Tetragonal AgGaSeTe from first principles

This crystal was modelled from InGaSeTe (P4mm; itself made from InTe by substitution) by replacing In by Ag.

How was it computed?
GPAW relaxed the cell in PBEsol, with GPAW's PBE PAW data sets, plane waves to 550 eV, Gaussian smearing of 0.1 eV. A copy was also relaxed with the machine-learned potential MACE-MPA-0.

Computing times, on virtual CPUs of a shared Intel Xeon server
Method | k-points | One run
PBEsol (GPAW) | 12×12×5 | 75 s on 2 CPUs
r2SCAN (VASP) | 12×12×5 | not given
MACE-MPA-0 | n/a | under 1 s on 1 CPU
One run is the wall time to compute the 4-atom cell from scratch, at fixed geometry with those k-points, plus any analysis of its bands, orbitals and charges, which differs between methods.

A machine-learned potential finds that this structure, once disturbed, distorts and gains at least 237 meV per atom. In a related crystal, the density of states at E_F still moved on a denser k-mesh. The Fermi velocity is from interpolated bands, which at times puts it 10 to 20% too low. The density of states is a broadened average over interpolated bands, and can be 20% or more from the value at the Fermi level itself.

What does the calculation predict?
Method | Formation energy (eV/atom) | Volume per atom (Å³) | Density of states at E_F (states/eV per atom) | Mean Fermi velocity (10⁵ m/s)
PBEsol | 0.057 | 21.41 | 0.54 | 5.6
MACE-MPA-0 | 0.060 | 22.75 | n/a | n/a

It has no band gap in PBEsol, and the states at the Fermi level are mainly Te p and Se p.

What is known of its stability?
At 0 K, MACE-MPA-0 finds it unstable, with imaginary vibration at the zone centre (down to 55i cm⁻¹). In PBEsol it is unstable against its elements.

Where are the atoms?
data_AgGaSeTe
_symmetry_space_group_name_H-M 'P4mm'
_symmetry_Int_Tables_number 99
_cell_length_a 3.367
_cell_length_b 3.367
_cell_length_c 7.553
_cell_angle_alpha 90
_cell_angle_beta 90
_cell_angle_gamma 90
loop_
_atom_site_label
_atom_site_fract_x
_atom_site_fract_y
_atom_site_fract_z
Ga1 0 0 0.5521
Se1 0.5 0.5 0.7316
Ag1 0 0 0.9811
Te1 0.5 0.5 0.2351